Crystal record: WNbS2Se2 (R3m)

WNbS2Se2 was derived from WSnS2Se2 (R3m; itself made from WS2 by substitution) by replacing Sn by Nb.

Our DFT code relaxed the cell in r2SCAN+rVV10, with our DFT code's soft PAW datasets, plane waves to 500 eV, Gaussian smearing of 0.1 eV. That geometry also served for the hybrid HSE06 (our DFT code). A copy was also relaxed with rVV10 (our DFT code).

Computing times, on virtual CPUs of a shared AMD EPYC server
Method | k-points | One run
r2SCAN+rVV10 (our DFT code) | 12×12×12 | 2.8 min on 1 CPU
rVV10 (our DFT code) | 12×12×12 | 1.9 min on 1 CPU
r2SCAN (our DFT code) | 12×12×12 | 2.1 min on 1 CPU
SCAN+rVV10 (VASP) | 12×12×12 | not given
HSE06 (our DFT code) | 11×11×11 | 65 s on 16 CPUs
PBEsol+DMFT (w2dynamics) | 12×12×12 | not given
One run is the wall time to compute the 6-atom cell from scratch, at fixed geometry with those k-points, plus any analysis of its bands, orbitals and charges, which differs between methods. DMFT's k-points and times are for primitive cells, which can have fewer atoms, and one run covers its bands and all the iterations of its loop.

The formation energy's elemental references include the S8 molecule. HSE06 tends to make a metal's bands too wide and its moments too large, so a GGA is often nearer to measurement. The density of states is a broadened average over interpolated bands, and can be 20% or more from the value at the Fermi level itself.

The crystal is trigonal (R3m). Its primitive cell in extended XYZ format, in Å:
6
Lattice="3.3176 0 0 -1.6588 -2.8731 0 0 1.9154 -12.5907" pbc="T T T"
S 1.659 -0.958 -1.697
S 0 0 -4.671
Se 1.659 0.958 -11.02
Se 0 0 -7.836
Nb 0 0 -0.164
W 0 -1.915 -6.165

Property | r2SCAN+rVV10 | HSE06 | rVV10
Formation energy (eV/atom) | −0.949 | n/a | −0.814
Volume per atom (Å³) | 20.00 | n/a | 20.58
Bulk modulus (GPa) | n/a | n/a | 53
Density of states at E_F (states/eV per atom) | 0.46 | 0.37 | 0.51
Shear modulus (GPa) | n/a | n/a | 30
Highest phonon at Γ (cm⁻¹) | 409 | n/a | 385

It has no band gap in r2SCAN+rVV10, and the states at the Fermi level are mainly Nb d. It has none in HSE06 either. Dynamical mean-field theory (PBEsol+DMFT in w2dynamics; U = 3 eV and J = 0.48 eV on Nb d; a static U of 3 eV on S p and 3 eV on Se p) describes the paramagnet at 600 K. Such results depend on U and J, and some true Mott insulators stay metals. The paramagnet is a Fermi liquid. It has a mass enhancement of 1.1 and no large unscreened d moment.

At 0 K, r2SCAN+rVV10 finds no imaginary vibration at the zone centre.